Relaxed structures: WSTe

Sheets with different numbers of (0001) layers were taken from layered WSTe, stacked as in the bulk. Each sheet stands free in vacuum, and its atoms and in-plane lattice relaxed.

A sheet of WSTe (P63mc), 4 layers, relaxed in PBE+D3(BJ) (GPAW):
12
Lattice="3.3172 0 0 -1.6586 2.8728 0 0 0 35.666" pbc="T T F"
S 0 1.915 6.46
W 1.659 0.958 7.943
Te 0 1.915 9.868
S 1.659 0.958 12.902
W 0 1.915 14.389
Te 1.659 0.958 16.311
S 0 1.915 19.347
W 1.659 0.958 20.836
Te 0 1.915 22.758
S 1.659 0.958 25.797
W 0 1.915 27.287
Te 1.659 0.958 29.211
